Relaxed structures: HgSn3SbAs

Films of HgSn3SbAs with (010) faces were cut to different thicknesses. Each has the bulk's composition, and bare surfaces. Indices refer to the conventional cell of the ordered crystal (P21/m). The in-plane lattice was held at the bulk's, and all atoms relaxed.

HgSn3SbAs (P21/m), relaxed in PBEsol:
{"group": "P2_1/m", "cell": {"a": 8.667, "b": 4.081, "c": 8.872, "beta": 92.98}, "sites": [["As", "2e", 0.377, 0.25, 0.8397], ["Hg", "2e", 0.1258, 0.75, 0.165], ["Sb", "2e", 0.1299, 0.75, 0.4934], ["Sn", "2e", 0.1431, 0.75, 0.8388], ["Sn", "2e", 0.3753, 0.25, 0.5161], ["Sn", "2e", 0.3873, 0.25, 0.1588]]}

HgSn3SbAs (P21/m), relaxed in r2SCAN+D3(BJ)-ATM:
{"group": "P2_1/m", "cell": {"a": 8.732, "b": 4.09, "c": 8.901, "beta": 92.78}, "sites": [["As", "2e", 0.3789, 0.25, 0.839], ["Hg", "2e", 0.1242, 0.75, 0.1626], ["Sb", "2e", 0.1326, 0.75, 0.4949], ["Sn", "2e", 0.1465, 0.75, 0.8349], ["Sn", "2e", 0.3739, 0.25, 0.5089], ["Sn", "2e", 0.3876, 0.25, 0.1563]]}

The (010) surface of HgSn3SbAs (P21/m), 4.1 Å film, relaxed in r2SCAN:
12
Lattice="8.9505 0.0164 0 -0.4384 8.7807 0 0 0 15.0409" pbc="T T F"
As 7.24 3.287 6.017
Sb 4.125 7.776 6.523
Sn 1.128 4.203 6.56
Sn 4.617 3.259 6.666
Sn 1.089 7.215 6.93
Hg 7.047 7.355 7.22
Hg 1.466 1.442 7.821
Sn 7.423 1.582 8.111
Sn 3.895 5.538 8.375
Sb 4.387 1.021 8.518
Sn 7.384 4.595 8.481
As 1.272 5.51 9.024

The (010) surface of HgSn3SbAs (P21/m), 4.1 Å film, relaxed in PBEsol:
12
Lattice="8.8726 -0.0003 0 -0.4507 8.656 0 0 0 15.0409" pbc="T T F"
As 7.178 3.259 5.968
Sb 4.066 7.684 6.491
Sn 1.132 4.125 6.59
Sn 4.57 3.185 6.685
Sn 1.026 7.128 7.002
Hg 6.92 7.224 7.193
Hg 1.502 1.432 7.848
Sn 7.396 1.528 8.039
Sn 3.852 5.471 8.356
Sn 7.29 4.53 8.451
Sb 4.355 0.972 8.55
As 1.244 5.397 9.073

The (010) surface of HgSn3SbAs (P21/m), 6.1 Å film, relaxed in r2SCAN:
18
Lattice="8.9505 0.0164 0 -0.4384 8.7807 0 0 0 17.0818" pbc="T T F"
Sb 4.133 7.413 6.276
As 7.326 3.191 6.499
Hg 7.133 7.624 6.523
Sn 1.17 3.633 6.741
Sn 1.143 7.949 6.778
Sn 4.528 3.145 6.907
Sb 4.62 0.518 8.541
Hg 1.631 1.439 8.541
Sn 7.537 1.413 8.541
Sn 7.022 4.983 8.541
Sn 3.834 5.629 8.541
As 0.927 5.785 8.541
Sn 4.528 3.145 10.175
Sn 1.17 3.633 10.341
Sn 1.143 7.949 10.304
As 7.326 3.191 10.582
Hg 7.133 7.624 10.559
Sb 4.133 7.413 10.806

The (010) surface of HgSn3SbAs (P21/m), 6.1 Å film, relaxed in PBEsol:
18
Lattice="8.8726 -0.0003 0 -0.4507 8.656 0 0 0 17.0818" pbc="T T F"
Sb 4.131 7.217 6.273
As 7.271 3.113 6.482
Hg 7.086 7.505 6.676
Sn 1.15 3.652 6.768
Sn 1.18 7.889 6.788
Sn 4.441 3.069 6.923
Sb 4.663 0.413 8.541
Sn 7.573 1.388 8.541
Hg 1.744 1.487 8.541
Sn 6.797 4.862 8.541
Sn 3.616 5.507 8.541
As 0.704 5.767 8.541
Sn 4.441 3.069 10.159
Sn 1.15 3.652 10.314
Sn 1.18 7.889 10.294
Hg 7.086 7.505 10.406
As 7.271 3.113 10.6
Sb 4.131 7.217 10.809

The (010) surface of HgSn3SbAs (P21/m), 8.2 Å film, relaxed in r2SCAN:
24
Lattice="8.9505 0.0164 0 -0.4384 8.7807 0 0 0 19.1227" pbc="T T F"
Sn 4.467 3.499 6.278
Sn 1.228 4.13 6.338
Sb 4.143 7.822 6.332
As 7.425 3.563 6.382
Sn 1.192 7.127 6.38
Hg 7.147 7.659 6.625
Hg 1.499 1.204 8.135
Sn 7.503 1.526 8.12
Sb 4.453 1.28 8.226
Sn 4.101 5.746 8.311
Sn 7.221 5.27 8.493
As 1.117 5.641 8.745
As 7.395 3.156 10.378
Sn 1.292 3.527 10.629
Sn 4.411 3.051 10.812
Sb 4.059 7.517 10.897
Sn 1.009 7.271 11.003
Hg 7.013 7.593 10.988
Hg 1.365 1.138 12.498
Sn 7.32 1.67 12.742
As 1.088 5.235 12.741
Sb 4.369 0.975 12.79
Sn 7.284 4.667 12.785
Sn 4.045 5.298 12.845

The (010) surface of HgSn3SbAs (P21/m), 8.2 Å film, relaxed in PBEsol:
24
Lattice="8.8726 -0.0003 0 -0.4507 8.656 0 0 0 19.1227" pbc="T T F"
Sb 4.109 7.619 6.341
As 7.42 3.35 6.393
Sn 4.494 3.37 6.41
Sn 1.13 6.98 6.381
Sn 1.299 3.943 6.519
Hg 7.037 7.412 6.587
Hg 1.549 1.116 8.233
Sn 7.511 1.302 8.152
Sb 4.458 1.112 8.301
Sn 4.015 5.602 8.4
Sn 7.156 5.118 8.463
As 1.111 5.644 8.792
As 7.31 3.012 10.331
Sn 4.407 3.053 10.723
Sn 1.266 3.538 10.659
Sb 3.964 7.544 10.822
Hg 6.873 7.54 10.889
Sn 0.911 7.354 10.97
Hg 1.385 1.244 12.536
Sn 7.123 4.712 12.604
Sn 7.292 1.676 12.742
As 1.002 5.306 12.729
Sn 3.928 5.286 12.713
Sb 4.313 1.036 12.782

The (010) surface of HgSn3SbAs (P21/m), 8.2 Å film, relaxed in r2SCAN+D3(BJ)-ATM:
24
Lattice="8.9009 0.0148 0 -0.4374 8.7191 0 0 0 19.1227" pbc="T T F"
Sn 4.412 3.436 6.267
Sn 1.179 4.089 6.322
Sn 1.128 7.082 6.345
Sb 4.095 7.762 6.342
As 7.373 3.455 6.468
Hg 7.063 7.564 6.611
Sn 7.441 1.422 8.219
Hg 1.457 1.09 8.26
Sb 4.39 1.256 8.256
Sn 4.078 5.676 8.308
Sn 7.183 5.227 8.527
As 1.153 5.61 8.715
As 7.311 3.124 10.408
Sn 1.28 3.507 10.596
Sn 4.385 3.058 10.815
Sn 1.023 7.312 10.904
Sb 4.073 7.477 10.867
Hg 7.006 7.644 10.863
Hg 1.4 1.17 12.512
As 1.091 5.279 12.655
Sb 4.369 0.971 12.781
Sn 7.335 1.652 12.778
Sn 7.284 4.645 12.801
Sn 4.052 5.298 12.856
